Monoclinic LiAgGeS3 from first principles

This crystal was derived from Ag2GeS3 (Cmc21) by replacing 50% of the Ag by Na in an ordered pattern, then replacing Na by Li.

How was it computed?
Structure relaxed by r2SCAN in the program VASP. Also run on that structure: the hybrid HSE06@PBE (GPAW). Relaxed separately: PBE (GPAW) and the machine-learned potential PET-MAD-S 1.6.

Computing times, on virtual CPUs of a shared server
Method | k-points | One run
r2SCAN (VASP) | 4×4×4 | not given
r2SCAN (GPAW) | 4×4×4 | 2.2 min on 4 CPUs
PBE (GPAW) | 4×4×4 | 2.4 min on 2 CPUs
r2SCAN+D3(BJ) (GPAW) | 4×4×4 | 4.4 min on 2 CPUs
HSE06@PBE (GPAW) | 2×3×2 | 59 s on 2 CPUs
PET-MAD-S 1.6 | n/a | under 1 s on 1 CPU
One run is the wall time to compute the 12-atom cell from scratch, at fixed geometry with those k-points, plus any analysis of its bands, orbitals and charges, which differs between methods.

The formation energy's elemental references include the S8 molecule.

Where are the atoms?
The crystal is monoclinic, P21 (No. 4), with a = 6.769 Å, b = 6.288 Å, c = 6.864 Å, β = 119.3°. Its sites are S 2a (0.358, 0.165, 0.346), 2a (0.365, 0.637, 0.050), 2a (0.026, 0.615, 0.336); Ge 2a (0.339, 0.536, 0.338); Li 2a (0.681, 0.513, 0.008); Ag 2a (0.022, 0.517, 0.697). Li has 4 S at 2.39 to 2.50 Å; Ag has 4 S at 2.51 to 2.62 Å; Ge has 4 S at 2.17 to 2.33 Å.

What does the calculation predict?
Property | r2SCAN | HSE06@PBE | PBE | PET-MAD-S 1.6
Band gap (eV) | 2.08 | 2.86 | 1.46 | n/a
Formation energy (eV/atom) | −0.682 | n/a | −0.575 | −0.689
Volume per atom (Å³) | 21.23 | n/a | 21.94 | 21.39
Bulk modulus (GPa) | n/a | n/a | n/a | 42
Harmonic-mean electron mass (m_e) | 0.382 | n/a | 0.324 | n/a
Harmonic-mean hole mass (m_e) | 1.67 | n/a | 1.66 | n/a

In r2SCAN the gap is indirect; the valence edge is mainly S p and Ag d; the conduction edge is mainly S p, S s and Ge s.

What is known of its stability?
At 0 K, PET-MAD-S 1.6 finds no imaginary vibration at the zone centre.